Computed properties of WTa3As4 (P2/m)

This crystal was built from WMo3N4 (P63mc; itself made from MoN by substitution) by rearranging the Mo and W atoms into a pattern of space group P2/m, then replacing Mo by Ta, then replacing N by As.

Method
We optimised the atoms and lattice with plane-wave PBE in VASP, keeping the symmetry. For comparison we relaxed it with the machine-learned potential SevenNet-0.

Computing times, on virtual CPUs of a shared server
Method | k-points | One run
PBE (VASP) | 6×11×5 | 5.6 min on 1 CPU
r2SCAN (VASP) | 6×11×5 | 2.6 min on 6 CPUs
SevenNet-0 | n/a | under 1 s on 1 CPU
One run is the wall time to compute the 8-atom cell from scratch, at fixed geometry with those k-points, plus any analysis of its bands, orbitals and charges, which differs between methods.

The density of states is a broadened average over interpolated bands, and can be 20% or more from the value at the Fermi level itself.

Structure
The crystal is monoclinic, P2/m (No. 10), with a = 5.843 Å, b = 3.377 Å, c = 6.994 Å, β = 90.0°. Its sites are As 2m (0.668, 0, 0.252), 2n (0.165, 1/2, 0.253); Ta 1a (0, 0, 0), 1h (1/2, 1/2, 1/2), 1e (1/2, 1/2, 0); W 1c (0, 0, 1/2).

Properties
Property | PBE | SevenNet-0
Formation energy (eV/atom) | −0.297 | −0.370
Volume per atom (Å³) | 17.25 | 17.27
Bulk modulus (GPa) | n/a | 164
Density of states at E_F (states/eV per atom) | 0.36 | n/a

It has no band gap in PBE, and the states at the Fermi level are mainly Ta d and W d.

Stability
At 0 K, SevenNet-0 finds it unstable, with imaginary vibration at the zone centre (down to 57i cm⁻¹).